Relaxed structures from a DFT study of Au on C's site in C (Fd-3m)

They can include metastable forms and reference structures, such as a clean host or a free molecule. Learned potentials proposed many of the starting structures, and made any amorphous part.

A periodic cell (AuC127, charge -1, atomic moments summing to 1.5 μB), relaxed in r2SCAN:
128
Lattice="7.1195 -7.1195 0 7.1195 0 7.1195 0 -7.1195 7.1195" pbc="T T T"
C 4.871 -3.982 1.328
C 3.145 -2.258 1.332
C 6.486 -5.607 1.515
C 1.516 -0.687 1.582
C 3.997 -4.892 2.228
C 2.225 -3.126 2.23
C 7.587 -8.515 2.288
C 5.75 -6.657 2.26
C 6.677 -7.569 3.127
C 4.872 -5.791 3.138
C 8.454 -5.79 3.125
C 3.113 -4.006 3.111
C 6.678 -3.98 3.139
C 4.898 -2.224 3.112
C 3.145 -0.442 3.149
C 1.325 -2.265 3.156
C 7.569 -10.234 4.004
C 5.781 -8.454 4.01
C 9.346 -8.46 4.018
C 4.006 -6.669 3.999
C 7.562 -6.677 4.012
C 2.226 -4.888 3.99
C 5.779 -4.892 4.013
C 4.004 -3.115 4.004
C 6.675 -9.343 4.895
C 4.892 -7.563 4.896
C 8.455 -7.566 4.9
C 3.145 -5.787 4.859
C 6.673 -5.784 4.898
C 10.235 -5.786 4.896
C 1.324 -3.964 4.852
C 4.898 -4.005 4.896
C 8.455 -4.005 4.895
C 3.113 -2.223 4.897
C 6.678 -2.248 4.868
C 4.872 -0.437 4.869
C 7.586 -11.953 5.721
C 2.257 -6.638 5.732
C 5.782 -10.229 5.785
C 9.344 -10.222 5.777
C 3.999 -8.452 5.785
C 7.561 -8.452 5.787
C 11.116 -8.456 5.78
C 5.781 -6.673 5.786
C 9.342 -6.675 5.787
C 4.012 -4.889 5.778
C 7.562 -4.895 5.786
C 5.781 -3.121 5.782
C 1.515 -5.543 6.426
C 6.486 -0.621 6.492
C 6.678 -11.114 6.669
C 4.892 -9.343 6.674
C 8.455 -9.339 6.672
C 3.113 -7.561 6.677
C 6.672 -7.563 6.674
C 10.234 -7.565 6.673
C 4.893 -5.784 6.674
C 8.454 -5.785 6.674
C 12.009 -5.786 6.675
C 3.144 -3.971 6.676
C 6.673 -4.007 6.674
C 10.235 -4.006 6.676
C 4.872 -2.247 6.68
C 8.454 -2.233 6.68
C 9.376 -11.965 7.526
C 12.871 -8.487 7.545
Au 7.662 -13.793 7.562
C 5.751 -11.98 7.581
C 4.006 -10.238 7.568
C 7.561 -10.227 7.561
C 11.126 -10.229 7.559
C 2.258 -8.503 7.601
C 5.781 -8.453 7.564
C 9.341 -8.451 7.564
C 3.998 -6.674 7.563
C 7.561 -6.674 7.564
C 11.12 -6.674 7.564
C 5.781 -4.896 7.563
C 9.341 -4.896 7.564
C 7.562 -3.12 7.566
C 8.453 -11.115 8.447
C 6.673 -9.341 8.453
C 10.235 -9.342 8.451
C 4.894 -7.564 8.453
C 8.454 -7.563 8.453
C 12.009 -7.562 8.452
C 3.113 -5.788 8.45
C 6.672 -5.785 8.453
C 10.233 -5.783 8.454
C 4.892 -4.006 8.453
C 8.455 -4.009 8.455
C 6.678 -2.234 8.458
C 11.119 -12.016 9.341
C 5.78 -10.227 9.345
C 9.339 -10.23 9.339
C 12.902 -10.238 9.342
C 4.012 -8.459 9.349
C 7.562 -8.453 9.341
C 11.121 -8.453 9.342
C 5.781 -6.675 9.341
C 9.342 -6.673 9.34
C 7.561 -4.896 9.341
C 9.378 -13.83 9.395
C 7.544 -11.98 9.379
C 10.229 -11.124 10.232
C 8.454 -9.343 10.232
C 12.014 -9.345 10.233
C 6.673 -7.564 10.229
C 10.235 -7.561 10.231
C 4.892 -5.785 10.232
C 8.455 -5.782 10.227
C 6.674 -4.005 10.232
C 11.126 -13.798 11.128
C 9.341 -12.017 11.127
C 12.901 -12.014 11.117
C 7.562 -10.234 11.123
C 11.12 -10.233 11.123
C 5.779 -8.456 11.114
C 9.341 -8.451 11.119
C 7.562 -6.672 11.115
C 12.014 -11.123 12.013
C 10.229 -9.343 12.015
C 8.454 -7.558 12.002
C 6.677 -5.779 12
C 12.87 -13.81 12.867
C 11.121 -12.014 12.904
C 9.339 -10.237 12.908
C 7.544 -8.488 12.868

A periodic cell (AuC127, charge +1), relaxed in r2SCAN:
128
Lattice="7.1195 -7.1195 0 7.1195 0 7.1195 0 -7.1195 7.1195" pbc="T T T"
C 4.885 -3.984 1.342
C 3.147 -2.257 1.352
C 6.531 -5.644 1.487
C 1.478 -0.707 1.62
C 4.008 -4.892 2.228
C 2.229 -3.13 2.24
C 7.576 -8.537 2.32
C 5.769 -6.667 2.259
C 6.678 -7.575 3.146
C 4.885 -5.78 3.138
C 8.458 -5.791 3.145
C 3.124 -4.005 3.113
C 6.673 -3.981 3.141
C 4.902 -2.223 3.118
C 1.333 -2.272 3.172
C 3.149 -0.451 3.161
C 7.566 -10.23 4.008
C 5.776 -8.453 4.021
C 9.35 -8.462 4.032
C 4.013 -6.669 3.999
C 7.562 -6.677 4.025
C 2.231 -4.879 3.987
C 5.787 -4.89 4.018
C 4.01 -3.111 4.008
C 1.332 -3.948 4.844
C 6.674 -9.34 4.901
C 4.891 -7.559 4.904
C 8.458 -7.564 4.91
C 3.15 -5.771 4.856
C 6.676 -5.783 4.907
C 10.24 -5.783 4.904
C 4.901 -4 4.898
C 8.457 -4.004 4.903
C 3.124 -2.217 4.905
C 6.671 -2.241 4.875
C 4.885 -0.441 4.88
C 7.576 -11.923 5.696
C 2.254 -6.631 5.719
C 5.777 -10.223 5.788
C 9.348 -10.211 5.778
C 3.993 -8.447 5.792
C 7.561 -8.448 5.792
C 11.126 -8.449 5.789
C 5.781 -6.671 5.792
C 9.346 -6.671 5.793
C 4.016 -4.883 5.78
C 7.565 -4.894 5.793
C 5.787 -3.118 5.787
C 1.477 -5.514 6.398
C 6.531 -0.576 6.531
C 6.68 -11.101 6.665
C 4.891 -9.337 6.679
C 8.458 -9.331 6.676
C 6.674 -7.559 6.68
C 10.238 -7.559 6.68
C 3.108 -7.55 6.686
C 4.894 -5.779 6.677
C 8.457 -5.783 6.681
C 12.015 -5.784 6.68
C 3.146 -3.964 6.666
C 6.676 -4.007 6.681
C 10.238 -4.005 6.681
C 4.885 -2.237 6.675
C 8.454 -2.238 6.689
C 9.37 -11.952 7.531
Au 7.746 -13.789 7.57
C 5.772 -11.988 7.572
C 4.012 -10.238 7.57
C 7.562 -10.218 7.562
C 11.132 -10.222 7.567
C 2.251 -8.509 7.606
C 12.891 -8.472 7.564
C 5.781 -8.448 7.567
C 9.346 -8.447 7.568
C 4.001 -6.671 7.567
C 7.564 -6.671 7.568
C 11.126 -6.67 7.568
C 5.781 -4.894 7.568
C 9.346 -4.894 7.569
C 7.563 -3.123 7.574
C 8.455 -11.102 8.447
C 3.109 -5.793 8.45
C 6.676 -9.334 8.455
C 10.238 -9.337 8.456
C 4.895 -7.562 8.459
C 8.457 -7.559 8.455
C 12.015 -7.557 8.456
C 6.674 -5.782 8.456
C 10.238 -5.782 8.457
C 4.891 -4.006 8.457
C 8.459 -4.009 8.461
C 6.681 -2.241 8.47
C 11.113 -12.015 9.344
C 5.788 -10.224 9.349
C 9.345 -10.226 9.346
C 12.898 -10.239 9.347
C 11.126 -8.45 9.347
C 7.565 -8.448 9.343
C 5.781 -6.67 9.343
C 9.346 -6.67 9.343
C 7.562 -4.893 9.344
C 9.374 -13.829 9.417
C 7.567 -11.986 9.378
C 4.017 -8.457 9.358
C 10.232 -11.122 10.236
C 8.457 -9.338 10.233
C 12.014 -9.343 10.239
C 6.676 -7.558 10.229
C 10.239 -7.558 10.232
C 4.891 -5.783 10.233
C 8.459 -5.777 10.226
C 6.675 -4.002 10.234
C 11.132 -13.793 11.137
C 9.347 -12.011 11.136
C 12.897 -12.008 11.115
C 7.573 -10.231 11.128
C 11.119 -10.229 11.128
C 5.786 -8.451 11.118
C 9.345 -8.449 11.119
C 7.563 -6.664 11.111
C 12.014 -11.119 12.015
C 10.229 -9.339 12.019
C 8.458 -7.551 11.993
C 6.678 -5.767 11.99
C 12.889 -13.793 12.877
C 11.126 -12.01 12.909
C 9.344 -10.235 12.911
C 7.565 -8.475 12.877

A periodic cell (AuC127, charge +1, atomic moments summing to 1.5 μB), relaxed in r2SCAN:
128
Lattice="7.1195 -7.1195 0 7.1195 0 7.1195 0 -7.1195 7.1195" pbc="T T T"
C 4.862 -3.977 1.337
C 3.149 -2.255 1.337
C 6.463 -5.617 1.506
C 1.55 -0.665 1.558
C 3.989 -4.891 2.227
C 2.228 -3.126 2.228
C 7.586 -8.502 2.274
C 5.735 -6.663 2.263
C 6.678 -7.565 3.124
C 4.862 -5.783 3.142
C 8.453 -5.794 3.124
C 3.113 -4.005 3.113
C 6.662 -3.982 3.136
C 1.335 -2.258 3.148
C 4.897 -2.224 3.114
C 3.149 -0.447 3.146
C 7.567 -10.234 4.004
C 5.783 -8.454 4.007
C 9.347 -8.458 4.016
C 4.004 -6.675 4
C 7.561 -6.677 4.011
C 2.228 -4.89 3.991
C 5.778 -4.894 4.012
C 4.004 -3.114 4.004
C 6.676 -9.344 4.894
C 4.897 -7.563 4.894
C 8.454 -7.566 4.899
C 3.15 -5.782 4.861
C 6.674 -5.784 4.898
C 10.23 -5.784 4.894
C 1.336 -3.971 4.859
C 4.898 -4.004 4.893
C 8.453 -4.006 4.895
C 3.113 -2.223 4.894
C 6.663 -2.245 4.872
C 4.864 -0.446 4.866
C 7.586 -11.965 5.733
C 2.275 -6.655 5.735
C 5.783 -10.232 5.783
C 9.347 -10.222 5.779
C 4.009 -8.456 5.782
C 7.562 -8.454 5.785
C 11.109 -8.456 5.781
C 5.785 -6.675 5.785
C 9.339 -6.674 5.785
C 4.018 -4.888 5.777
C 7.562 -4.895 5.786
C 5.778 -3.122 5.783
C 1.551 -5.565 6.447
C 6.469 -0.609 6.504
C 6.678 -11.116 6.673
C 4.897 -9.344 6.674
C 8.454 -9.34 6.672
C 3.133 -7.563 6.674
C 6.675 -7.564 6.674
C 10.226 -7.564 6.674
C 4.901 -5.782 6.672
C 8.453 -5.785 6.674
C 11.992 -5.783 6.673
C 3.148 -3.974 6.669
C 6.674 -4.007 6.674
C 10.23 -4.004 6.674
C 4.864 -2.251 6.671
C 8.453 -2.233 6.683
C 9.393 -11.969 7.545
Au 7.603 -13.791 7.569
C 5.736 -11.977 7.574
C 4.004 -10.237 7.562
C 7.561 -10.228 7.561
C 11.124 -10.23 7.565
C 2.274 -8.499 7.582
C 5.785 -8.453 7.562
C 9.339 -8.454 7.564
C 12.857 -8.489 7.554
C 4.014 -6.674 7.563
C 7.562 -6.674 7.563
C 11.111 -6.674 7.564
C 5.785 -4.895 7.564
C 9.339 -4.895 7.563
C 7.561 -3.12 7.566
C 8.452 -11.115 8.444
C 6.674 -9.341 8.453
C 10.23 -9.344 8.453
C 4.901 -7.566 8.455
C 8.452 -7.563 8.453
C 11.992 -7.564 8.455
C 3.133 -5.786 8.453
C 6.675 -5.784 8.453
C 10.226 -5.784 8.453
C 4.897 -4.004 8.453
C 8.454 -4.008 8.455
C 6.679 -2.233 8.455
C 11.128 -12.012 9.345
C 5.778 -10.225 9.344
C 9.34 -10.234 9.344
C 12.903 -10.236 9.344
C 4.018 -8.46 9.349
C 7.562 -8.453 9.341
C 11.113 -8.457 9.346
C 5.785 -6.673 9.342
C 9.339 -6.674 9.342
C 7.562 -4.895 9.342
C 9.394 -13.813 9.391
C 7.553 -11.991 9.367
C 10.233 -11.125 10.233
C 8.452 -9.343 10.232
C 12.014 -9.344 10.233
C 6.674 -7.564 10.229
C 10.23 -7.563 10.233
C 4.897 -5.785 10.233
C 8.454 -5.783 10.228
C 6.676 -4.004 10.233
C 11.124 -13.793 11.127
C 9.34 -12.014 11.124
C 12.903 -12.014 11.121
C 7.565 -10.234 11.124
C 11.121 -10.233 11.123
C 5.778 -8.454 11.115
C 9.34 -8.454 11.122
C 7.561 -6.672 11.116
C 12.014 -11.124 12.013
C 10.232 -9.343 12.014
C 8.454 -7.555 12.002
C 6.678 -5.783 12.003
C 12.856 -13.804 12.866
C 11.114 -12.011 12.9
C 9.34 -10.234 12.903
C 7.554 -8.475 12.88

A periodic cell (AuC127, charge +3), relaxed in r2SCAN:
128
Lattice="7.1195 -7.1195 0 7.1195 0 7.1195 0 -7.1195 7.1195" pbc="T T T"
C 4.865 -3.967 1.355
C 3.148 -2.25 1.356
C 1.54 -0.633 1.529
C 6.473 -5.563 1.554
C 3.994 -4.887 2.233
C 2.229 -3.121 2.233
C 7.579 -8.488 2.265
C 5.75 -6.664 2.27
C 6.684 -7.558 3.137
C 8.457 -5.785 3.139
C 3.115 -4.001 3.119
C 1.348 -2.25 3.148
C 4.897 -2.22 3.119
C 3.147 -0.457 3.147
C 4.865 -5.766 3.153
C 6.657 -3.968 3.152
C 7.565 -10.231 4.008
C 5.787 -8.453 4.013
C 9.349 -8.455 4.018
C 4.006 -6.678 4.01
C 7.568 -6.671 4.02
C 2.229 -4.887 3.999
C 5.782 -4.887 4.022
C 4.006 -3.111 4.008
C 6.682 -9.338 4.901
C 4.902 -7.559 4.901
C 8.46 -7.561 4.905
C 3.147 -5.765 4.87
C 6.678 -5.78 4.906
C 10.237 -5.782 4.901
C 1.348 -3.972 4.869
C 4.897 -4.001 4.899
C 8.46 -4.004 4.901
C 6.657 -2.254 4.865
C 3.117 -2.221 4.898
C 4.866 -0.455 4.865
C 7.579 -11.974 5.751
C 5.787 -10.226 5.786
C 9.349 -10.221 5.783
C 4.014 -8.453 5.786
C 11.115 -8.455 5.784
C 7.567 -8.448 5.79
C 2.265 -6.669 5.754
C 5.79 -6.672 5.791
C 9.346 -6.67 5.79
C 4.019 -4.888 5.785
C 7.568 -4.892 5.79
C 5.782 -3.125 5.785
C 1.538 -5.59 6.488
C 6.475 -0.657 6.463
C 6.684 -11.102 6.68
C 4.903 -9.338 6.679
C 8.46 -9.334 6.677
C 3.138 -7.558 6.68
C 6.681 -7.559 6.68
C 10.232 -7.561 6.678
C 4.906 -5.78 6.678
C 8.458 -5.782 6.679
C 12 -5.785 6.681
C 3.147 -3.973 6.661
C 6.679 -4.008 6.678
C 10.237 -4.004 6.678
C 4.866 -2.254 6.662
C 8.458 -2.242 6.681
Au 7.535 -13.789 7.572
C 5.751 -11.97 7.571
C 9.384 -11.977 7.568
C 4.006 -10.229 7.56
C 7.568 -10.219 7.567
C 11.126 -10.232 7.576
C 2.265 -8.484 7.568
C 12.871 -8.491 7.565
C 5.79 -8.448 7.567
C 9.347 -8.449 7.569
C 4.021 -6.671 7.567
C 7.569 -6.67 7.569
C 11.117 -6.67 7.568
C 5.79 -4.893 7.569
C 9.346 -4.893 7.567
C 7.569 -3.122 7.569
C 8.457 -11.1 8.454
C 6.678 -9.333 8.459
C 10.237 -9.338 8.458
C 4.906 -7.561 8.459
C 8.458 -7.56 8.457
C 12 -7.556 8.454
C 3.14 -5.784 8.456
C 6.68 -5.782 8.457
C 10.231 -5.78 8.459
C 4.902 -4.003 8.458
C 8.46 -4.009 8.459
C 6.684 -2.24 8.456
C 11.133 -12.008 9.35
C 9.351 -10.226 9.35
C 11.124 -8.452 9.35
C 7.568 -8.449 9.346
C 5.79 -6.67 9.346
C 9.346 -6.672 9.346
C 7.567 -4.893 9.346
C 9.385 -13.792 9.381
C 7.572 -11.971 9.386
C 5.782 -10.216 9.352
C 12.906 -10.234 9.351
C 4.019 -8.453 9.352
C 10.239 -11.121 10.237
C 8.46 -9.338 10.235
C 12.02 -9.34 10.238
C 6.679 -7.561 10.231
C 10.237 -7.56 10.235
C 4.902 -5.781 10.236
C 8.46 -5.78 10.23
C 6.681 -4.003 10.236
C 11.126 -13.784 11.126
C 9.351 -12.009 11.132
C 12.906 -12.008 11.124
C 7.58 -10.23 11.128
C 11.128 -10.23 11.128
C 5.782 -8.453 11.114
C 9.351 -8.452 11.123
C 7.569 -6.67 11.116
C 12.02 -11.12 12.018
C 10.24 -9.34 12.018
C 8.458 -7.557 11.997
C 6.684 -5.783 11.998
C 12.871 -13.796 12.866
C 11.124 -12.009 12.905
C 9.351 -10.236 12.905
C 7.572 -8.489 12.869

A periodic cell (AuC127, charge -3), relaxed in r2SCAN:
128
Lattice="7.1195 -7.1195 0 7.1195 0 7.1195 0 -7.1195 7.1195" pbc="T T T"
C 4.865 -3.974 1.322
C 3.144 -2.254 1.322
C 6.459 -5.579 1.542
C 1.547 -0.663 1.554
C 3.994 -4.892 2.227
C 2.225 -3.122 2.227
C 7.597 -8.487 2.258
C 5.748 -6.64 2.257
C 6.678 -7.561 3.112
C 4.864 -5.796 3.144
C 8.455 -5.784 3.117
C 3.11 -4.008 3.11
C 6.687 -3.976 3.142
C 1.323 -2.255 3.144
C 4.897 -2.221 3.111
C 3.144 -0.432 3.143
C 7.575 -10.234 4.004
C 5.788 -8.45 4.004
C 9.344 -8.457 4.011
C 4.002 -6.668 4.002
C 7.563 -6.674 4.002
C 2.225 -4.891 3.997
C 5.779 -4.891 4.011
C 4.001 -3.115 4.004
C 6.677 -9.344 4.893
C 4.895 -7.564 4.892
C 8.454 -7.563 4.896
C 3.143 -5.797 4.865
C 6.675 -5.784 4.894
C 10.236 -5.785 4.893
C 1.323 -3.974 4.864
C 4.897 -4.008 4.897
C 8.457 -4.003 4.892
C 6.687 -2.253 4.866
C 3.11 -2.221 4.897
C 4.864 -0.432 4.864
C 2.257 -6.639 5.747
C 7.596 -11.981 5.75
C 5.788 -10.233 5.787
C 9.344 -10.227 5.78
C 7.564 -8.453 5.785
C 11.114 -8.456 5.781
C 4.005 -8.449 5.788
C 5.784 -6.673 5.784
C 9.342 -6.674 5.784
C 4.009 -4.891 5.781
C 7.563 -4.894 5.784
C 5.779 -3.122 5.781
C 1.547 -5.566 6.454
C 6.459 -0.65 6.466
C 6.677 -11.125 6.676
C 4.895 -9.345 6.673
C 8.454 -9.342 6.674
C 3.116 -7.564 6.674
C 6.674 -7.564 6.673
C 10.232 -7.564 6.674
C 4.895 -5.784 6.673
C 8.455 -5.783 6.672
C 12.013 -5.785 6.675
C 3.143 -3.975 6.686
C 6.674 -4.005 6.673
C 10.236 -4.004 6.674
C 4.865 -2.254 6.686
C 8.455 -2.227 6.673
C 9.378 -11.976 7.528
C 12.866 -8.488 7.529
Au 7.589 -13.793 7.564
C 5.747 -11.98 7.598
C 4.002 -10.236 7.568
C 7.563 -10.235 7.564
C 11.122 -10.232 7.559
C 2.259 -8.491 7.6
C 5.783 -8.454 7.564
C 9.342 -8.453 7.564
C 4.001 -6.674 7.563
C 7.563 -6.674 7.563
C 11.123 -6.674 7.564
C 5.783 -4.894 7.563
C 9.342 -4.895 7.563
C 7.563 -3.113 7.563
C 8.455 -11.12 8.454
C 6.674 -9.343 8.454
C 10.237 -9.344 8.453
C 4.895 -7.564 8.453
C 8.455 -7.565 8.454
C 12.013 -7.563 8.452
C 3.116 -5.785 8.453
C 6.674 -5.784 8.454
C 10.232 -5.784 8.454
C 4.895 -4.003 8.454
C 8.454 -4.006 8.453
C 6.678 -2.223 8.451
C 11.124 -12.018 9.339
C 5.779 -10.227 9.346
C 9.34 -10.233 9.339
C 12.908 -10.234 9.34
C 4.01 -8.457 9.346
C 7.563 -8.454 9.343
C 11.123 -8.45 9.339
C 5.783 -6.675 9.343
C 9.342 -6.674 9.343
C 7.564 -4.895 9.342
C 9.377 -13.829 9.38
C 7.527 -11.978 9.38
C 10.235 -11.125 10.232
C 8.457 -9.345 10.235
C 12.017 -9.342 10.232
C 6.674 -7.564 10.233
C 10.236 -7.563 10.234
C 4.895 -5.784 10.235
C 8.454 -5.785 10.232
C 6.677 -4.003 10.234
C 11.122 -13.799 11.125
C 9.34 -12.018 11.124
C 12.908 -12.017 11.123
C 7.566 -10.234 11.124
C 11.124 -10.233 11.123
C 5.778 -8.456 11.116
C 9.34 -8.449 11.122
C 7.563 -6.675 11.125
C 12.017 -11.125 12.015
C 10.234 -9.343 12.014
C 8.455 -7.564 12.01
C 6.677 -5.787 12.015
C 12.867 -13.827 12.87
C 11.123 -12.018 12.907
C 9.339 -10.234 12.908
C 7.526 -8.49 12.867

A periodic cell (AuC127, charge -2, atomic moments summing to 0.7 μB), relaxed in r2SCAN:
128
Lattice="7.1195 -7.1195 0 7.1195 0 7.1195 0 -7.1195 7.1195" pbc="T T T"
C 4.863 -3.976 1.323
C 3.147 -2.255 1.325
C 6.454 -5.612 1.511
C 1.551 -0.668 1.564
C 3.992 -4.891 2.226
C 2.225 -3.122 2.228
C 7.597 -8.493 2.266
C 5.736 -6.65 2.258
C 6.676 -7.563 3.115
C 4.863 -5.795 3.141
C 8.454 -5.79 3.116
C 3.11 -4.007 3.11
C 6.677 -3.983 3.134
C 1.324 -2.256 3.146
C 4.897 -2.222 3.111
C 3.147 -0.434 3.147
C 7.573 -10.232 4.003
C 5.786 -8.451 4.004
C 9.345 -8.457 4.013
C 4.004 -6.669 3.999
C 7.561 -6.674 4.004
C 2.224 -4.89 3.993
C 5.777 -4.893 4.009
C 4.001 -3.112 4.003
C 6.675 -9.344 4.892
C 4.895 -7.564 4.891
C 8.453 -7.563 4.896
C 3.148 -5.792 4.86
C 6.673 -5.783 4.894
C 10.232 -5.783 4.892
C 1.323 -3.97 4.86
C 4.896 -4.005 4.894
C 8.453 -4.002 4.892
C 3.11 -2.22 4.897
C 6.676 -2.244 4.872
C 4.864 -0.431 4.866
C 7.596 -11.973 5.74
C 2.268 -6.636 5.739
C 5.785 -10.232 5.785
C 9.343 -10.224 5.779
C 7.561 -8.452 5.783
C 11.112 -8.454 5.78
C 4.005 -8.449 5.785
C 5.782 -6.673 5.783
C 9.339 -6.672 5.783
C 4.012 -4.889 5.779
C 7.561 -4.892 5.783
C 5.776 -3.119 5.782
C 1.551 -5.559 6.441
C 6.457 -0.613 6.497
C 6.677 -11.124 6.672
C 4.894 -9.344 6.671
C 8.452 -9.341 6.672
C 3.122 -7.562 6.673
C 6.673 -7.564 6.672
C 10.228 -7.563 6.673
C 4.897 -5.783 6.673
C 8.452 -5.782 6.672
C 12.002 -5.782 6.672
C 3.146 -3.971 6.681
C 6.673 -4.003 6.673
C 10.231 -4.001 6.673
C 4.864 -2.249 6.684
C 8.453 -2.222 6.681
C 9.387 -11.971 7.526
C 12.857 -8.484 7.539
Au 7.614 -13.792 7.564
C 5.737 -11.98 7.587
C 4.004 -10.237 7.566
C 7.561 -10.235 7.561
C 11.123 -10.228 7.559
C 2.268 -8.494 7.601
C 5.783 -8.454 7.563
C 9.338 -8.453 7.563
C 4.005 -6.673 7.564
C 7.56 -6.673 7.563
C 11.114 -6.672 7.562
C 5.782 -4.893 7.563
C 9.338 -4.893 7.562
C 7.562 -3.112 7.564
C 8.453 -11.122 8.445
C 6.673 -9.343 8.452
C 10.231 -9.344 8.452
C 4.897 -7.564 8.453
C 8.451 -7.564 8.454
C 12 -7.562 8.453
C 3.121 -5.784 8.452
C 6.673 -5.782 8.453
C 10.228 -5.783 8.453
C 4.895 -4.001 8.454
C 8.453 -4.005 8.454
C 6.678 -2.222 8.453
C 11.125 -12.016 9.339
C 5.777 -10.227 9.343
C 9.337 -10.235 9.339
C 12.906 -10.232 9.341
C 4.013 -8.457 9.348
C 7.56 -8.454 9.342
C 11.116 -8.451 9.342
C 5.782 -6.673 9.343
C 9.338 -6.673 9.342
C 7.561 -4.893 9.342
C 9.387 -13.829 9.387
C 7.535 -11.99 9.367
C 10.232 -11.124 10.231
C 8.454 -9.343 10.233
C 12.013 -9.342 10.232
C 6.673 -7.562 10.232
C 10.231 -7.562 10.233
C 4.894 -5.782 10.234
C 8.452 -5.783 10.23
C 6.675 -4.001 10.233
C 11.124 -13.797 11.127
C 9.337 -12.016 11.121
C 12.905 -12.013 11.121
C 7.559 -10.232 11.122
C 11.12 -10.233 11.123
C 5.777 -8.452 11.116
C 9.338 -8.449 11.124
C 7.561 -6.671 11.123
C 12.013 -11.124 12.014
C 10.232 -9.342 12.015
C 8.454 -7.555 12.01
C 6.676 -5.781 12.01
C 12.858 -13.815 12.868
C 11.115 -12.014 12.904
C 9.336 -10.23 12.906
C 7.535 -8.475 12.877

A periodic cell (AuC127, atomic moments summing to 0.8 μB), relaxed in r2SCAN:
128
Lattice="7.1195 -7.1195 0 7.1195 0 7.1195 0 -7.1195 7.1195" pbc="T T T"
C 4.879 -3.982 1.331
C 3.139 -2.259 1.34
C 6.527 -5.61 1.507
C 1.474 -0.706 1.597
C 4.002 -4.893 2.224
C 2.224 -3.131 2.233
C 7.572 -8.534 2.306
C 5.766 -6.658 2.256
C 6.674 -7.572 3.136
C 4.879 -5.786 3.134
C 8.451 -5.787 3.135
C 3.117 -4.008 3.109
C 6.677 -3.974 3.143
C 4.897 -2.222 3.113
C 3.139 -0.449 3.149
C 1.324 -2.272 3.162
C 7.562 -10.232 4.003
C 5.774 -8.451 4.014
C 9.344 -8.463 4.022
C 4.005 -6.668 3.997
C 7.559 -6.677 4.017
C 2.224 -4.883 3.984
C 5.781 -4.889 4.013
C 4.004 -3.113 4.003
C 1.324 -3.954 4.843
C 6.669 -9.34 4.895
C 4.885 -7.56 4.899
C 8.455 -7.565 4.903
C 3.14 -5.778 4.856
C 6.671 -5.784 4.9
C 10.237 -5.786 4.898
C 4.896 -4.003 4.894
C 8.454 -4.006 4.897
C 6.677 -2.251 4.865
C 3.117 -2.22 4.898
C 4.88 -0.44 4.872
C 7.571 -11.93 5.7
C 2.241 -6.635 5.722
C 5.774 -10.222 5.784
C 9.342 -10.215 5.773
C 11.122 -8.453 5.782
C 3.987 -8.448 5.787
C 7.558 -8.45 5.786
C 5.776 -6.672 5.787
C 9.343 -6.674 5.788
C 4.007 -4.886 5.775
C 7.561 -4.896 5.787
C 5.782 -3.122 5.78
C 1.473 -5.522 6.408
C 6.529 -0.616 6.5
C 6.673 -11.101 6.663
C 4.885 -9.337 6.674
C 8.454 -9.333 6.671
C 3.098 -7.553 6.682
C 6.669 -7.561 6.675
C 10.237 -7.562 6.674
C 4.887 -5.782 6.672
C 8.454 -5.785 6.675
C 12.02 -5.787 6.677
C 3.139 -3.968 6.667
C 6.67 -4.01 6.674
C 10.237 -4.008 6.676
C 4.879 -2.243 6.675
C 8.45 -2.245 6.678
C 9.359 -11.954 7.525
C 12.885 -8.483 7.549
Au 7.713 -13.792 7.563
C 5.766 -11.981 7.577
C 4.005 -10.238 7.567
C 7.559 -10.219 7.559
C 11.124 -10.227 7.559
C 2.241 -8.512 7.601
C 5.776 -8.449 7.563
C 9.343 -8.448 7.562
C 3.992 -6.673 7.563
C 7.559 -6.673 7.563
C 11.127 -6.673 7.563
C 5.776 -4.897 7.563
C 9.343 -4.897 7.563
C 7.558 -3.128 7.567
C 8.45 -11.101 8.449
C 12.02 -7.558 8.449
C 3.098 -5.792 8.443
C 6.671 -9.335 8.451
C 10.237 -9.337 8.45
C 4.887 -7.564 8.453
C 8.454 -7.561 8.451
C 6.668 -5.785 8.451
C 10.236 -5.784 8.451
C 4.885 -4.008 8.451
C 8.454 -4.013 8.455
C 6.674 -2.244 8.463
C 11.108 -12.017 9.338
C 5.782 -10.223 9.346
C 9.342 -10.224 9.34
C 12.894 -10.242 9.342
C 7.561 -8.449 9.339
C 11.127 -8.45 9.34
C 5.775 -6.673 9.338
C 9.343 -6.672 9.338
C 7.557 -4.896 9.339
C 9.361 -13.831 9.402
C 7.551 -11.968 9.388
C 4.008 -8.46 9.351
C 10.227 -11.124 10.232
C 8.454 -9.339 10.229
C 12.012 -9.344 10.234
C 6.67 -7.561 10.225
C 10.237 -7.56 10.227
C 4.885 -5.785 10.227
C 8.454 -5.781 10.223
C 6.67 -4.005 10.23
C 11.125 -13.797 11.128
C 9.342 -12.015 11.131
C 12.894 -12.013 11.112
C 7.566 -10.232 11.123
C 11.117 -10.233 11.123
C 5.782 -8.456 11.113
C 9.342 -8.449 11.114
C 7.558 -6.668 11.108
C 12.012 -11.121 12.011
C 10.226 -9.342 12.013
C 8.45 -7.558 11.99
C 6.673 -5.773 11.991
C 12.885 -13.807 12.871
C 11.126 -12.015 12.905
C 9.341 -10.24 12.906
C 7.552 -8.496 12.858
